Relaxed structures: NbMoTe4

Biaxial strain was applied to NbMoTe4 in the (0001) plane. Positive strain is tensile. The atoms and the rest of the lattice relaxed, so that the only stress is the imposed one.

NbMoTe4 (P-6m2), +1.2% biaxial strain in the (0001) plane, relaxed in rev-vdW-DF2 (VASP):
{"group": "P-6m2", "cell": {"a": 3.647, "c": 13.702}, "sites": [["Mo", "1f", "2/3", "1/3", 0.5], ["Nb", "1c", "1/3", "2/3", 0], ["Te", "2h", "1/3", "2/3", 0.3707], ["Te", "2i", "2/3", "1/3", 0.1346]]}

NbMoTe4 (P-6m2), +2.4% biaxial strain in the (0001) plane, relaxed in rev-vdW-DF2 (VASP):
{"group": "P-6m2", "cell": {"a": 3.69, "c": 13.626}, "sites": [["Mo", "1f", "2/3", "1/3", 0.5], ["Nb", "1c", "1/3", "2/3", 0], ["Te", "2h", "1/3", "2/3", 0.3711], ["Te", "2i", "2/3", "1/3", 0.1341]]}

NbMoTe4 (P-6m2), +3.6% biaxial strain in the (0001) plane, relaxed in rev-vdW-DF2 (VASP):
{"group": "P-6m2", "cell": {"a": 3.733, "c": 13.558}, "sites": [["Mo", "1f", "2/3", "1/3", 0.5], ["Nb", "1c", "1/3", "2/3", 0], ["Te", "2h", "1/3", "2/3", 0.3715], ["Te", "2i", "2/3", "1/3", 0.1336]]}

NbMoTe4 (P-6m2), +3.6% biaxial strain in the (0001) plane, other dimensions held, relaxed in rev-vdW-DF2 (VASP):
{"group": "P-6m2", "cell": {"a": 3.733, "c": 13.8}, "sites": [["Mo", "1f", "2/3", "1/3", 0.5], ["Nb", "1c", "1/3", "2/3", 0], ["Te", "2h", "1/3", "2/3", 0.3734], ["Te", "2i", "2/3", "1/3", 0.1317]]}
